Monoclinic In6Ga6P9Sb2As from first principles

In6Ga6P9Sb2As was built from In2Ga2P3As (Pmm2; itself made from InP by substitution) by replacing 66.7% of the As by Sb in an ordered pattern.

We optimised the atoms and lattice with plane-wave PBEsol in VASP, keeping the symmetry. We then ran the hybrid HSEsol (VASP) on the result. For comparison we relaxed it with the machine-learned potential PET-OMat-S.

Computing times, on virtual CPUs of a shared server
Method | k-points | One run
PBEsol (VASP) | 3×3×2 | 4.3 min on 4 CPUs
HSEsol (VASP) | 2×2×1 | 7.5 min on 8 CPUs
PET-OMat-S | n/a | under 1 s on 1 CPU
One run is the wall time to compute the 24-atom cell from scratch, at fixed geometry with those k-points, plus any analysis of its bands, orbitals and charges, which differs between methods.

The formation energy's elemental references include orthorhombic P.

Monoclinic, Pm (No. 6), with a = 7.086 Å, b = 8.197 Å, c = 9.979 Å, β = 90.6°
P 2c (0.682, 0.239, 0.907), 2c (0.346, 0.241, 0.576), 2c (0.010, 0.240, 0.246), 1a (0.485, 0, 0.255), 1a (0.151, 0, 0.926), 1a (0.819, 0, 0.591)
Ga 2c (0.992, 0.232, 0.006), 2c (0.665, 0.241, 0.666), 2c (0.324, 0.230, 0.336)
Sb 1b (0.486, 1/2, 0.258), 1b (0.155, 1/2, 0.923)
As 1b (0.819, 1/2, 0.592)
In 1b (0.531, 1/2, 0.986), 1b (0.178, 1/2, 0.650), 1b (0.858, 1/2, 0.333), 1a (0.494, 0, 0.000), 1a (0.162, 0, 0.671), 1a (0.824, 0, 0.338)

Band gap (eV): PBEsol gives 0.07, HSEsol gives 0.83
Formation energy (eV/atom): PBEsol gives −0.217, PET-OMat-S gives −0.245
Volume per atom (Å³): PBEsol gives 24.15, PET-OMat-S gives 25.23
Bulk modulus (GPa): PET-OMat-S gives 58

The PBEsol gap is so narrow that the bands may be crossed or inverted. The tight-binding model GFN1-xTB has no result, as it failed a test of convergence.

At 0 K, PET-OMat-S finds no imaginary vibration at the zone centre.